Relaxed structures: KSrCO3F

A uniaxial stress strained KSrCO3F along [0001]. Positive strain is tensile. The atoms and the rest of the lattice relaxed, so that the only stress is the imposed one.

KSrCO3F (P-6m2), -0.75% uniaxial strain along [0001], relaxed in PBEsol (VASP):
{"group": "P-6m2", "cell": {"a": 5.243, "c": 4.66}, "sites": [["C", "1b", 0, 0, 0.5], ["F", "1c", "1/3", "2/3", 0], ["K", "1e", "2/3", "1/3", 0], ["O", "3k", 0.2859, 0.1429, 0.5], ["Sr", "1d", "1/3", "2/3", 0.5]]}

KSrCO3F (P-6m2), -0.75% uniaxial strain along [0001], relaxed in r2SCAN (our DFT code):
{"group": "P-6m2", "cell": {"a": 5.252, "c": 4.674}, "sites": [["C", "1b", 0, 0, 0.5], ["F", "1c", "1/3", "2/3", 0], ["K", "1e", "2/3", "1/3", 0], ["O", "3k", 0.2836, 0.1418, 0.5], ["Sr", "1d", "1/3", "2/3", 0.5]]}

KSrCO3F (P-6m2), -0.75% uniaxial strain along [0001], relaxed in PBE (CP2K):
{"group": "P-6m2", "cell": {"a": 5.349, "c": 4.759}, "sites": [["C", "1b", 0, 0, 0.5], ["F", "1c", "1/3", "2/3", 0], ["K", "1e", "2/3", "1/3", 0], ["O", "3k", 0.2826, 0.1413, 0.5], ["Sr", "1d", "1/3", "2/3", 0.5]]}

KSrCO3F (P-6m2), +0.75% uniaxial strain along [0001], relaxed in PBEsol (VASP):
{"group": "P-6m2", "cell": {"a": 5.232, "c": 4.73}, "sites": [["C", "1b", 0, 0, 0.5], ["F", "1c", "1/3", "2/3", 0], ["K", "1e", "2/3", "1/3", 0], ["O", "3k", 0.2865, 0.1432, 0.5], ["Sr", "1d", "1/3", "2/3", 0.5]]}

KSrCO3F (P-6m2), +0.75% uniaxial strain along [0001], relaxed in r2SCAN (our DFT code):
{"group": "P-6m2", "cell": {"a": 5.241, "c": 4.745}, "sites": [["C", "1b", 0, 0, 0.5], ["F", "1c", "1/3", "2/3", 0], ["K", "1e", "2/3", "1/3", 0], ["O", "3k", 0.2842, 0.1421, 0.5], ["Sr", "1d", "1/3", "2/3", 0.5]]}

KSrCO3F (P-6m2), +0.75% uniaxial strain along [0001], relaxed in PBE (CP2K):
{"group": "P-6m2", "cell": {"a": 5.337, "c": 4.831}, "sites": [["C", "1b", 0, 0, 0.5], ["F", "1c", "1/3", "2/3", 0], ["K", "1e", "2/3", "1/3", 0], ["O", "3k", 0.2832, 0.1416, 0.5], ["Sr", "1d", "1/3", "2/3", 0.5]]}

KSrCO3F (P-6m2), +1.5% uniaxial strain along [0001], relaxed in PBE (our DFT code):
{"group": "P-6m2", "cell": {"a": 5.309, "c": 4.83}, "sites": [["C", "1b", 0, 0, 0.5], ["F", "1c", "1/3", "2/3", 0], ["K", "1e", "2/3", "1/3", 0], ["O", "3k", 0.2825, 0.1413, 0.5], ["Sr", "1d", "1/3", "2/3", 0.5]]}

KSrCO3F (P-6m2), +1.5% uniaxial strain along [0001], other dimensions held, relaxed in PBEsol (VASP):
{"group": "P-6m2", "cell": {"a": 5.238, "c": 4.765}, "sites": [["C", "1b", 0, 0, 0.5], ["F", "1c", "1/3", "2/3", 0], ["K", "1e", "2/3", "1/3", 0], ["O", "3k", 0.2862, 0.1431, 0.5], ["Sr", "1d", "1/3", "2/3", 0.5]]}

KSrCO3F (P-6m2), +1.5% uniaxial strain along [0001], other dimensions held, relaxed in r2SCAN (our DFT code):
{"group": "P-6m2", "cell": {"a": 5.246, "c": 4.78}, "sites": [["C", "1b", 0, 0, 0.5], ["F", "1c", "1/3", "2/3", 0], ["K", "1e", "2/3", "1/3", 0], ["O", "3k", 0.2839, 0.142, 0.5], ["Sr", "1d", "1/3", "2/3", 0.5]]}

KSrCO3F (P-6m2), +1.5% uniaxial strain along [0001], other dimensions held, relaxed in PBE (CP2K):
{"group": "P-6m2", "cell": {"a": 5.343, "c": 4.867}, "sites": [["C", "1b", 0, 0, 0.5], ["F", "1c", "1/3", "2/3", 0], ["K", "1e", "2/3", "1/3", 0], ["O", "3k", 0.2829, 0.1415, 0.5], ["Sr", "1d", "1/3", "2/3", 0.5]]}
